Mg2CuFeO3Se (P4/nmm)

Mg2CuFeO3Se was modelled from Ca2CuFeO3Se (P4/nmm) by replacing Ca by Mg.

Method
PBEsol: plane-wave DFT (VASP), gave the structure
PET-OMat-S: machine-learned potential, relaxed for itself
r2SCAN: meta-GGA DFT (VASP), at the PBEsol geometry

Computing times, on virtual CPUs of a shared AMD EPYC server
Method | k-points | One run
PBEsol (VASP) | 9×9×2 | 3.6 min on 12 CPUs
r2SCAN (VASP) | 9×9×2 | 10 min on 12 CPUs
HSE06 (VASP) | 5×5×1 | 44 min on 16 CPUs
PET-OMat-S | n/a | under 1 s on 1 CPU
One run is the wall time to compute the 16-atom cell from scratch, at fixed geometry with those k-points, plus any analysis of its bands, orbitals and charges, which differs between methods.

A machine-learned potential finds that this structure, once disturbed, distorts and gains at least 270 meV per atom. The density of states is a broadened average over interpolated bands, and can be 20% or more from the value at the Fermi level itself. Bulk Mg2CuFeO3Se was computed with parallel spins. At its relaxed geometry under PBEsol, one antiparallel start ends within 15 meV per magnetic atom, so the true order is left open.

Properties
Property | PBEsol | PET-OMat-S | r2SCAN
Formation energy (eV/atom) | −1.359 | n/a | n/a
Spin moment per atom (μB) | 0.44 | n/a | 0.55
Volume per atom (Å³) | 12.49 | 13.56 | n/a
Density of states within 0.4 eV of E_F (states/eV per atom) | 0.39 | n/a | 0.29

It has no band gap in PBEsol, and the states at the Fermi level are mainly Fe d. PBEsol+DMFT in the program w2dynamics has no result, as its Monte Carlo chains stayed in different states.

Stability
At 0 K, PET-OMat-S finds it unstable, with imaginary vibration at the zone centre (down to 242i cm⁻¹).

Structure
The crystal is tetragonal (P4/nmm). Its primitive cell in extended XYZ format, in Å:
16
Lattice="3.6903 0 0 0 3.6903 0 0 0 14.6747" pbc="T T T"
O 1.845 0 8.194
O 0 1.845 6.481
O 0 0 4.314
O 1.845 1.845 10.361
O 1.845 1.845 4.314
O 0 0 10.361
Mg 1.845 0 3.185
Mg 0 1.845 11.49
Mg 1.845 0 6.278
Mg 0 1.845 8.396
Fe 1.845 0 10.158
Fe 0 1.845 4.517
Cu 0 0 0
Cu 1.845 1.845 0
Se 1.845 0 13.034
Se 0 1.845 1.641